Relaxed structures: NbSSe

The amount of Br in a sheet of NbSSe was varied, by putting it in place of one Se atom in cells of 36, 21 and 12 atoms. In each cell the atoms and the in-plane lattice relaxed.

Br substituting for Se in a sheet of NbSSe, 8.33% Br, relaxed in PBEsol (Quantum ESPRESSO):
36
Lattice="-10.0877 5.8241 0 0 -11.6482 0 0 0 16.2901" pbc="T T F"
Se -3.353 -7.771 6.523
Se -0.008 -7.741 6.509
Br -8.406 -4.853 6.484
Se -5.018 -4.859 6.509
Se -0.017 -1.961 6.509
Se -6.717 -1.917 6.509
Se -3.372 -1.947 6.523
Se -8.406 0.982 6.523
Se -1.707 0.965 6.509
Se -6.708 3.863 6.509
Se -1.681 -4.853 6.599
Se -5.044 0.971 6.599
Nb -1.66 -8.748 8.236
Nb -6.645 -5.87 8.236
Nb -5.065 -2.924 8.236
Nb -8.406 -2.82 8.236
Nb -0.08 -0.046 8.236
Nb -8.406 2.936 8.236
Nb -5.032 -8.674 8.272
Nb -3.411 -5.866 8.272
Nb -1.693 -2.849 8.272
Nb -10.028 -0.021 8.272
Nb -6.785 -0.021 8.272
Nb -3.314 -0.042 8.272
S -8.406 -4.853 9.615
S -1.681 -4.853 9.718
S -5.044 0.971 9.718
S -1.673 -10.668 9.762
S -3.319 -7.791 9.774
S -0.005 -7.777 9.762
S -5.052 -4.843 9.762
S -6.72 -1.953 9.762
S -3.406 -1.966 9.774
S -8.406 1.021 9.774
S -10.075 3.885 9.762
S -6.738 3.885 9.762

Br substituting for Se in a sheet of NbSSe, 14.3% Br, relaxed in PBEsol (Quantum ESPRESSO):
21
Lattice="1.6804 8.7317 0 -8.4021 -2.9106 0 0 0 16.2901" pbc="T T F"
Br -6.722 -1.94 6.487
Se -5.025 0.982 6.533
Se -1.699 0.978 6.533
Se -6.728 3.874 6.524
Se -3.359 3.861 6.533
Se -0.002 3.89 6.524
Se -1.671 6.789 6.524
Nb 0 5.821 8.25
Nb -3.354 -0.023 8.26
Nb -6.715 0.07 8.251
Nb -5.064 2.917 8.26
Nb -1.664 2.928 8.26
Nb -3.304 5.78 8.251
Nb 1.616 8.703 8.251
S -6.722 -1.94 9.654
S -5.029 0.969 9.763
S -1.685 0.981 9.763
S -6.734 3.891 9.763
S -3.368 3.871 9.763
S 0.015 3.887 9.763
S -1.683 6.775 9.763

Br substituting for Se in a sheet of NbSSe, 25% Br, relaxed in PBEsol (Quantum ESPRESSO):
12
Lattice="6.7193 0 0 -3.3596 5.8191 0 0 0 16.2901" pbc="T T F"
Br 1.68 0.97 6.515
Se 5.039 0.977 6.52
Se -0.006 3.876 6.52
Se 3.366 3.876 6.52
Nb -1.68 2.91 8.257
Nb 1.68 2.999 8.256
Nb 0.077 5.774 8.256
Nb 3.282 5.774 8.256
S 1.68 0.97 9.661
S 5.039 0.976 9.78
S -0.006 3.876 9.78
S 3.365 3.876 9.78
